Relaxed structures: ReSTe

Films of ReSTe with (001) faces were cut to different thicknesses. Each has the bulk's composition, and bare surfaces. The in-plane lattice was held at the bulk's, and all atoms relaxed.

ReSTe (F-43m), relaxed in PBE (GPAW):
{"group": "F-43m", "cell": {"a": 10.162}, "sites": [["Re", "16e", 0.0977, 0.0977, 0.9023], ["S", "16e", 0.1289, 0.1289, 0.1289], ["Te", "16e", 0.1278, 0.1278, 0.6278]]}

The (001) surface of ReSTe (F-43m), 15.3 Å film, relaxed in PBE (GPAW):
36
Lattice="7.1861 0.0004 0 0.0004 7.1861 0 0 0 25.805" pbc="T T F"
Te 0 2.016 6.199
Te 0 5.17 6.199
S 3.593 1.783 6.486
S 3.593 5.403 6.486
Re 2.175 3.593 6.903
Re 5.011 3.593 6.903
Re 3.593 2.182 8.835
Re 3.593 5.004 8.835
Te 1.829 0 9.114
Te 5.357 0 9.114
S 1.745 3.593 9.146
S 5.441 3.593 9.146
Te 3.593 1.746 11.622
S 0 1.85 11.583
S 0 5.336 11.583
Te 3.593 5.441 11.622
Re 1.402 0 11.918
Re 5.784 0 11.918
Re 0 1.402 13.887
Re 0 5.784 13.887
S 1.85 0 14.222
S 5.336 0 14.222
Te 1.746 3.593 14.183
Te 5.441 3.593 14.183
S 3.593 1.745 16.659
Te 0 1.829 16.691
Te 0 5.357 16.691
S 3.593 5.441 16.659
Re 2.182 3.593 16.97
Re 5.004 3.593 16.97
Re 3.593 2.175 18.902
Re 3.593 5.011 18.902
S 1.783 3.593 19.319
S 5.403 3.593 19.319
Te 2.016 0 19.606
Te 5.17 0 19.606
